Trigonal WMoCo3Ru3 from first principles

This crystal was derived from WMoRu6 (P-6m2; itself made from MoRu3 by substitution) by making a 2 + 2 superlattice of Ru and Co (0001) planes.

How was it computed?
PBE: plane-wave DFT (VASP), gave the structure
SevenNet-0: machine-learned potential, relaxed for itself

Computing times, on virtual CPUs of a shared server
Method | k-points | One run
PBE (VASP) | 7×7×4 | 3.7 min on 16 CPUs
SevenNet-0 | n/a | under 1 s on 1 CPU
One run is the wall time to compute the 16-atom cell from scratch, at fixed geometry with those k-points, plus any analysis of its bands, orbitals and charges, which differs between methods.

The density of states is a broadened average over interpolated bands, and can be 20% or more from the value at the Fermi level itself. The spins were started parallel, and another order may lie lower.

Where are the atoms?
The crystal is trigonal, P3m1 (No. 156), with a = 5.355 Å, c = 8.410 Å. Its sites are Mo 1b (1/3, 2/3, 0.004), 1b (1/3, 2/3, 0.493); Co 3d (0.1630, 0.3259, 0.256), 3d (0.3242, 0.1621, 0.494); Ru 3d (0.1648, 0.3297, 0.743), 3d (0.3279, 0.1640, 0.006); W 1c (2/3, 1/3, 0.258), 1c (2/3, 1/3, 0.746).

What is known of its stability?
At 0 K, SevenNet-0 finds no imaginary vibration in a supercell of 64 atoms.

What does the calculation predict?
Formation energy (eV/atom): PBE gives −0.012, SevenNet-0 gives −0.045
Spin moment per atom (μB): PBE gives 0.10
Volume per atom (Å³): PBE gives 13.05, SevenNet-0 gives 13.31
Bulk modulus (GPa): SevenNet-0 gives 290
Density of states within 0.4 eV of E_F (states/eV per atom): PBE gives 0.95

It has no band gap in PBE, and the states at the Fermi level are mainly Co d and Ru d.